Relaxed structures: K2NaNbO4

Films of K2NaNbO4 with (100) faces were cut to different thicknesses. Each has the bulk's composition, and bare surfaces. The in-plane lattice was held at the bulk's, and all atoms relaxed.

The (100) surface of K2NaNbO4 (I-4), 5.7 Å film, relaxed in PBEsol:
16
Lattice="9.2669 0 0 0 5.7174 0 0 0 18.282" pbc="T T F"
K 4.371 2.708 7.421
K 7.328 0.078 7.455
O 3.813 0.194 7.75
O 7.089 2.862 7.915
O 0.611 0.358 8.004
Na 0.188 2.542 8.231
O 2.163 3.514 8.415
Nb 2.237 5.357 8.549
Nb 6.87 3.219 9.733
O 6.796 5.062 9.867
Na 4.822 0.317 10.051
O 5.244 2.5 10.278
O 2.456 5.714 10.367
O 8.446 2.665 10.532
K 2.695 2.78 10.827
K 9.005 0.151 10.861

The (100) surface of K2NaNbO4 (I-4), 8.6 Å film, relaxed in PBEsol:
24
Lattice="9.2669 0 0 0 5.7174 0 0 0 21.1398" pbc="T T F"
K 3.303 2.659 5.909
O 1.347 0.922 6.531
O 4.214 0.277 6.833
Nb 2.539 0.015 7.587
O 2.119 3.935 7.786
Na 0.558 2.4 8.04
K 6.442 0.168 8.051
O 2.442 0.834 9.26
O 7.951 2.066 9.27
O 5.75 4.161 9.885
K 0.353 0 10.57
Na 4.193 0 10.57
K 3.288 2.859 10.57
Nb 6.872 2.859 10.57
O 5.75 1.557 11.255
O 7.951 3.651 11.87
O 2.442 4.884 11.88
Na 0.558 3.318 13.1
K 6.442 5.549 13.089
O 2.119 1.782 13.354
Nb 2.539 5.703 13.553
O 4.214 5.44 14.307
O 1.347 4.795 14.609
K 3.303 3.058 15.231

The (100) surface of K2NaNbO4 (I-4), 11.4 Å film, relaxed in PBEsol:
32
Lattice="9.2669 0 0 0 5.7174 0 0 0 23.9976" pbc="T T F"
O 4.024 0.055 7.054
K 4.384 2.682 7.254
O 0.874 0.345 7.427
Na 0.346 2.451 7.76
K 6.505 5.598 7.926
Nb 2.477 5.394 8.033
O 2.239 3.551 8.201
O 7.628 2.03 8.886
O 5.425 3.901 9.63
O 2.692 0.358 9.739
Nb 6.775 2.843 10.329
K 0.132 0.283 10.357
K 2.852 2.845 10.656
Na 4.524 5.571 10.943
O 8.007 3.889 11.245
O 5.986 1.553 11.406
O 1.353 1.306 12.592
O 3.373 4.688 12.753
Na 9.157 3.006 13.055
K 7.485 0.013 13.341
K 4.765 2.576 13.641
Nb 2.141 0.016 13.669
O 7.326 2.5 14.259
O 0.791 4.676 14.368
O 2.995 0.828 15.112
O 6.872 5.025 15.796
Nb 7.11 3.183 15.965
K 1.872 2.978 16.071
Na 4.979 0.408 16.238
O 5.507 2.514 16.571
K 9.017 0.176 16.744
O 8.657 2.804 16.944

The (100) surface of K2NaNbO4 (I-4), 14.3 Å film, relaxed in PBEsol:
40
Lattice="9.2669 0 0 0 5.7174 0 0 0 26.8555" pbc="T T F"
O 1.488 1.09 6.886
O 4.165 5.363 7.097
Na 0.283 2.671 7.7
K 4.069 2.85 7.741
Nb 2.554 0.038 7.917
K 6.504 5.642 7.924
O 1.658 4.211 8.491
O 7.853 1.928 9.076
O 2.985 1.013 9.444
O 5.752 3.96 9.774
K 0.133 0.027 10.239
Nb 6.99 2.792 10.495
K 1.965 2.934 10.776
Na 4.54 5.689 10.811
O 8.216 3.755 11.506
O 6.16 1.542 11.587
O 3.121 4.686 12.331
O 0.926 1.108 12.446
Nb 2.045 0 13.428
K 7.581 0 13.428
K 4.696 2.859 13.428
Na 9.126 2.859 13.428
O 0.926 4.61 14.409
O 3.121 1.032 14.524
O 8.216 1.962 15.35
O 6.16 4.176 15.268
Na 4.54 0.028 16.044
K 1.965 2.784 16.08
Nb 6.99 2.926 16.36
K 0.133 5.691 16.617
O 5.752 1.757 17.081
O 2.985 4.704 17.411
O 7.853 3.789 17.779
O 1.658 1.506 18.365
K 6.504 0.075 18.932
Nb 2.554 5.68 18.938
K 4.069 2.867 19.115
Na 0.283 3.047 19.155
O 4.165 0.355 19.759
O 1.488 4.627 19.97
